Tetragonal YScNb2Ge2 from first principles

The starting structure is a calculated one from the Open Quantum Materials Database.

r2SCAN: meta-GGA DFT (our DFT code), gave the structure
HSE06: hybrid DFT (our DFT code), relaxed for itself

Computing times, on virtual CPUs of a shared AMD EPYC server
Method | k-points | One run
r2SCAN (our DFT code) | 9×9×5 | 50 s on 1 CPU
SCAN (VASP) | 9×9×5 | not given
HSE06 (our DFT code) | 7×7×4 | 99 s on 2 CPUs
HSEsol (our DFT code) | 7×7×4 | 90 s on 2 CPUs
PBEsol+DMFT (w2dynamics) | 10×10×6 | not given
One run is the wall time to compute the 6-atom cell from scratch, at fixed geometry with those k-points, plus any analysis of its bands, orbitals and charges, which differs between methods. DMFT's k-points and times are for primitive cells, which can have fewer atoms, and one run covers its bands and all the iterations of its loop.

The plasma energy is the unscreened one, from the bands' slopes on the Fermi surface, which was sampled on a fine grid of its own, and not on the k-mesh. It is not the plasmon's energy, which is shifted by transitions between bands. Among metals that have been measured, Drude fits to optical data mostly come within 10% of such values for simple and noble metals. They are up to about 40% lower for transition metals and their compounds, and lower still for strongly correlated ones. The mean over directions is a root mean square. The product ρλ of resistivity and mean free path follows from the Fermi surface alone, which was sampled on a fine grid of its own, and not on the k-mesh. It assumes one mean free path λ for all electrons, and gives neither ρ nor λ by itself. The smaller it is, the less resistivity a thin film's or wire's surfaces add. As a guide to real films it is rough: among metals that have been measured, fits to resistivity against thickness match it for some, and are larger for most, at times tenfold. The mean over directions is a harmonic one. HSE06 tends to make a metal's bands too wide and its moments too large, so a GGA is often nearer to measurement.

Tetragonal, P4mm (No. 99), with a = 3.978 Å, c = 7.644 Å
Sc 1b (1/2, 1/2, 0.298)
Ge 1a (0, 0, 0.384), 1b (1/2, 1/2, 0.893)
Y 1a (0, 0, 0.998)
Nb 2c (0, 1/2, 0.638)

At 0 K, PBEsol in our DFT code finds it unstable against strain, though PBEsol in the program VASP finds no imaginary vibration at the zone centre.

Property | Method and value
Formation energy (eV/atom) | r2SCAN gives −0.718, HSE06 gives −0.743
Volume per atom (Å³) | r2SCAN gives 20.16, HSE06 gives 20.08
Drude plasma energy (mean over directions), in eV | r2SCAN gives 3.20
Resistivity times mean free path, ρλ (mean over directions), in 10⁻¹⁶ Ω m² | r2SCAN gives 12.4

It has no band gap in r2SCAN, and the states at the Fermi level are mainly Sc d, Nb d and Y d. It has none in HSE06 or HSEsol either. Dynamical mean-field theory (PBEsol+DMFT in w2dynamics; U = 3 eV and J = 0.48 eV on Nb d) describes the paramagnet at 600 K. Such results depend on U and J. The paramagnet is a Fermi liquid. It has a mass enhancement of 1.0 and no large unscreened d moment.